Relaxed structures: Ta9Co2S6

In Ta9Co2S6, one Co atom in 4 was replaced by Fe or Ni. All runs used one cell of 34 atoms, in which the atoms and the lattice relaxed.

Ta9Co2S6 (P-62m), relaxed in r2SCAN:
{"group": "P-62m", "cell": {"a": 10.219, "c": 3.344}, "sites": [["Co", "2c", "1/3", "2/3", 0], ["S", "3f", 0, 0.2968, 0], ["S", "3g", 0, 0.7274, 0.5], ["Ta", "3f", 0, 0.5446, 0], ["Ta", "6k", 0.2015, 0.4642, 0.5]]}

Ta9Co2S6 (P-62m), relaxed in PBEsol:
{"group": "P-62m", "cell": {"a": 10.166, "c": 3.308}, "sites": [["Co", "2c", "1/3", "2/3", 0], ["S", "3f", 0, 0.7043, 0], ["S", "3g", 0, 0.272, 0.5], ["Ta", "3f", 0, 0.4554, 0], ["Ta", "6k", 0.2003, 0.7376, 0.5]]}

Ta9Co2S6 (P-62m), relaxed in r2SCAN+rVV10:
{"group": "P-62m", "cell": {"a": 10.178, "c": 3.334}, "sites": [["Co", "2c", "1/3", "2/3", 0], ["S", "3f", 0, 0.7042, 0], ["S", "3g", 0, 0.2709, 0.5], ["Ta", "3f", 0, 0.4549, 0], ["Ta", "6k", 0.201, 0.737, 0.5]]}

Ta9Co2S6 (P-62m), relaxed in HSE06:
{"group": "P-62m", "cell": {"a": 10.243, "c": 3.29}, "sites": [["Co", "2c", "1/3", "2/3", 0], ["S", "3f", 0, 0.2947, 0], ["S", "3g", 0, 0.7259, 0.5], ["Ta", "3f", 0, 0.5429, 0], ["Ta", "6k", 0.202, 0.4627, 0.5]]}

Ta9Co2S6 (P-62m), relaxed in HISS:
{"group": "P-62m", "cell": {"a": 10.216, "c": 3.276}, "sites": [["Co", "2c", "1/3", "2/3", 0], ["S", "3f", 0, 0.2948, 0], ["S", "3g", 0, 0.7263, 0.5], ["Ta", "3f", 0, 0.543, 0], ["Ta", "6k", 0.2023, 0.4627, 0.5]]}

Fe substituting for Co in Ta9Co2S6 (P-62m), 1 in 4, relaxed in r2SCAN:
{"group": "P-6", "cell": {"a": 10.243, "c": 6.665}, "sites": [["Co", "1b", 0, 0, 0.5], ["Co", "1c", "1/3", "2/3", 0], ["Co", "1d", "1/3", "2/3", 0.5], ["Fe", "1a", 0, 0, 0], ["S", "3j", 0.3709, 0.3342, 0], ["S", "3k", 0.3697, 0.3333, 0.5], ["S", "6l", 0.3932, 0.0599, 0.2504], ["Ta", "3j", 0.1239, 0.3357, 0], ["Ta", "3k", 0.1228, 0.3329, 0.5], ["Ta", "6l", 0.1308, 0.5959, 0.2505], ["Ta", "6l", 0.2024, 0.132, 0.2478]]}

Fe substituting for Co in Ta9Co2S6 (P-62m), 1 in 4, relaxed in PBEsol:
{"group": "P-6", "cell": {"a": 10.19, "c": 6.592}, "sites": [["Co", "1b", 0, 0, 0.5], ["Co", "1e", "2/3", "1/3", 0], ["Co", "1f", "2/3", "1/3", 0.5], ["Fe", "1a", 0, 0, 0], ["S", "3j", 0.0379, 0.6658, 0], ["S", "3k", 0.0376, 0.6669, 0.5], ["S", "6l", 0.0607, 0.3941, 0.2503], ["Ta", "3j", 0.3354, 0.1238, 0], ["Ta", "3k", 0.3329, 0.1227, 0.5], ["Ta", "6l", 0.0709, 0.8671, 0.2479], ["Ta", "6l", 0.5337, 0.4044, 0.2503]]}

Fe substituting for Co in Ta9Co2S6 (P-62m), 1 in 4, relaxed in r2SCAN+rVV10:
{"group": "P-6", "cell": {"a": 10.203, "c": 6.643}, "sites": [["Co", "1b", 0, 0, 0.5], ["Co", "1c", "1/3", "2/3", 0], ["Co", "1d", "1/3", "2/3", 0.5], ["Fe", "1a", 0, 0, 0], ["S", "3j", 0.372, 0.0379, 0], ["S", "3k", 0.3709, 0.0376, 0.5], ["S", "6l", 0.395, 0.3333, 0.2504], ["Ta", "3j", 0.1233, 0.7877, 0], ["Ta", "3k", 0.1223, 0.7894, 0.5], ["Ta", "6l", 0.1305, 0.5344, 0.2505], ["Ta", "6l", 0.2028, 0.0703, 0.2479]]}

Fe substituting for Co in Ta9Co2S6 (P-62m), 1 in 4, relaxed in HSE06:
{"group": "P-6", "cell": {"a": 10.277, "c": 6.55}, "sites": [["Co", "1b", 0, 0, 0.5], ["Co", "1c", "1/3", "2/3", 0], ["Co", "1d", "1/3", "2/3", 0.5], ["Fe", "1a", 0, 0, 0], ["S", "3j", 0.3724, 0.0384, 0], ["S", "3k", 0.3713, 0.0381, 0.5], ["S", "6l", 0.392, 0.3331, 0.2504], ["Ta", "3j", 0.1257, 0.7892, 0], ["Ta", "3k", 0.1244, 0.791, 0.5], ["Ta", "6l", 0.1292, 0.5356, 0.2501], ["Ta", "6l", 0.2034, 0.0724, 0.2476]]}

Fe substituting for Co in Ta9Co2S6 (P-62m), 1 in 4, relaxed in HISS:
{"group": "P-6", "cell": {"a": 10.268, "c": 6.502}, "sites": [["Co", "1b", 0, 0, 0.5], ["Co", "1c", "1/3", "2/3", 0], ["Co", "1d", "1/3", "2/3", 0.5], ["Fe", "1a", 0, 0, 0], ["S", "3j", 0.3724, 0.3342, 0], ["S", "3k", 0.3715, 0.3334, 0.5], ["S", "6l", 0.3916, 0.0589, 0.2504], ["Ta", "3j", 0.1261, 0.3367, 0], ["Ta", "3k", 0.125, 0.3336, 0.5], ["Ta", "6l", 0.1288, 0.5926, 0.2501], ["Ta", "6l", 0.2033, 0.1307, 0.2474]]}

Ni substituting for Co in Ta9Co2S6 (P-62m), 1 in 4, relaxed in r2SCAN:
{"group": "P-6", "cell": {"a": 10.204, "c": 6.702}, "sites": [["Co", "1b", 0, 0, 0.5], ["Co", "1c", "1/3", "2/3", 0], ["Co", "1d", "1/3", "2/3", 0.5], ["Ni", "1a", 0, 0, 0], ["S", "3j", 0.3694, 0.3326, 0], ["S", "3k", 0.3713, 0.334, 0.5], ["S", "6l", 0.3943, 0.0607, 0.2497], ["Ta", "3j", 0.1203, 0.3302, 0], ["Ta", "3k", 0.1221, 0.3341, 0.5], ["Ta", "6l", 0.1311, 0.5962, 0.2498], ["Ta", "6l", 0.2043, 0.1335, 0.2533]]}

Ni substituting for Co in Ta9Co2S6 (P-62m), 1 in 4, relaxed in PBEsol:
{"group": "P-6", "cell": {"a": 10.148, "c": 6.635}, "sites": [["Co", "1b", 0, 0, 0.5], ["Co", "1c", "1/3", "2/3", 0], ["Co", "1d", "1/3", "2/3", 0.5], ["Ni", "1a", 0, 0, 0], ["S", "3j", 0.3702, 0.0377, 0], ["S", "3k", 0.3723, 0.0381, 0.5], ["S", "6l", 0.3951, 0.3336, 0.2498], ["Ta", "3j", 0.1203, 0.7898, 0], ["Ta", "3k", 0.122, 0.788, 0.5], ["Ta", "6l", 0.1296, 0.5335, 0.2497], ["Ta", "6l", 0.2056, 0.071, 0.2533]]}

Ni substituting for Co in Ta9Co2S6 (P-62m), 1 in 4, relaxed in r2SCAN+rVV10:
{"group": "P-6", "cell": {"a": 10.165, "c": 6.68}, "sites": [["Co", "1b", 0, 0, 0.5], ["Co", "1c", "1/3", "2/3", 0], ["Co", "1d", "1/3", "2/3", 0.5], ["Ni", "1a", 0, 0, 0], ["S", "3j", 0.3705, 0.0378, 0], ["S", "3k", 0.3724, 0.0383, 0.5], ["S", "6l", 0.396, 0.3335, 0.2497], ["Ta", "3j", 0.1199, 0.7896, 0], ["Ta", "3k", 0.1216, 0.7876, 0.5], ["Ta", "6l", 0.1307, 0.5344, 0.2497], ["Ta", "6l", 0.2045, 0.0706, 0.2532]]}

Ni substituting for Co in Ta9Co2S6 (P-62m), 1 in 4, relaxed in HSE06:
{"group": "P-6", "cell": {"a": 10.211, "c": 6.627}, "sites": [["Co", "1b", 0, 0, 0.5], ["Co", "1e", "2/3", "1/3", 0], ["Co", "1f", "2/3", "1/3", 0.5], ["Ni", "1a", 0, 0, 0], ["S", "3j", 0.0381, 0.6674, 0], ["S", "3k", 0.0386, 0.6657, 0.5], ["S", "6l", 0.06, 0.3938, 0.2498], ["Ta", "3j", 0.3302, 0.1212, 0], ["Ta", "3k", 0.334, 0.1231, 0.5], ["Ta", "6l", 0.0722, 0.8668, 0.2539], ["Ta", "6l", 0.5356, 0.405, 0.2497]]}

Ni substituting for Co in Ta9Co2S6 (P-62m), 1 in 4, relaxed in HISS:
{"group": "P-6", "cell": {"a": 10.186, "c": 6.602}, "sites": [["Co", "1b", 0, 0, 0.5], ["Co", "1e", "2/3", "1/3", 0], ["Co", "1f", "2/3", "1/3", 0.5], ["Ni", "1a", 0, 0, 0], ["S", "3j", 0.0381, 0.6674, 0], ["S", "3k", 0.0385, 0.6656, 0.5], ["S", "6l", 0.06, 0.3939, 0.2498], ["Ta", "3j", 0.3301, 0.1212, 0], ["Ta", "3k", 0.3338, 0.123, 0.5], ["Ta", "6l", 0.0726, 0.8671, 0.254], ["Ta", "6l", 0.5361, 0.4052, 0.2498]]}
